Ag8SiGe3S12 (P1)

This crystal was modelled from Ag2SiS3 (P21/c) by replacing 75% of the Si by Ge in an ordered pattern.

Method
Structure relaxed by r2SCAN in the program VASP. Relaxed separately: PBEsol (VASP).

Computing times, on virtual CPUs of a shared Intel Xeon server
Method | k-points | One run
r2SCAN (VASP) | 4×3×2 | 5.7 min on 12 CPUs
PBEsol (VASP) | 4×3×2 | 5.2 min on 6 CPUs
One run is the wall time to compute the 24-atom cell from scratch, at fixed geometry with those k-points, plus any analysis of its bands, orbitals and charges, which differs between methods.

The formation energy's elemental references include the S8 molecule.

Structure
The crystal is triclinic (P1). Its primitive cell in extended XYZ format, in Å:
24
Lattice="6.6727 -0.0233 0.0216 -0.0234 6.6983 -0.0025 -6.33 0.0176 11.7838" pbc="T T T"
Ge -4.07 1.087 11.778
Ge 4.391 5.609 0.026
Ge 1.216 4.4 5.928
Si -0.898 2.289 5.876
S -5.024 1.742 9.919
S 5.356 4.964 1.882
S 2.171 5.054 7.782
S -1.838 1.663 4.104
S -1.047 4.452 6.15
S 1.269 2.141 5.651
S -1.808 1.189 11.522
S 2.13 5.508 0.283
S -1.545 1.332 7.623
S 1.887 5.361 4.093
S -1.278 4.671 9.965
S 1.6 2.029 1.838
Ag -5.533 4.165 10.448
Ag 5.866 2.547 1.336
Ag 2.705 0.761 7.189
Ag -2.384 5.944 4.622
Ag 0.133 0.198 3.016
Ag 0.168 6.535 8.82
Ag 3.382 3.531 2.932
Ag -3.019 3.137 8.852

Properties
Property | r2SCAN | PBEsol
Band gap (eV) | 1.43 | 0.89
Formation energy (eV/atom) | −0.342 | −0.258
Volume per atom (Å³) | 21.98 | 21.03
Harmonic-mean electron mass (m_e) | 0.227 | 0.184

In r2SCAN the gap is indirect; the valence edge is mainly S p and Ag d; the conduction edge is mainly Ag s and S s. HLE16 in the program VASP disagrees on the band gap, giving 2.34 eV. The hybrid HSE06 in the program VASP has no result, as it relaxes the crystal to another structure. The machine-learned potential SevenNet-l3i5 has no result, as it relaxes the crystal to another structure.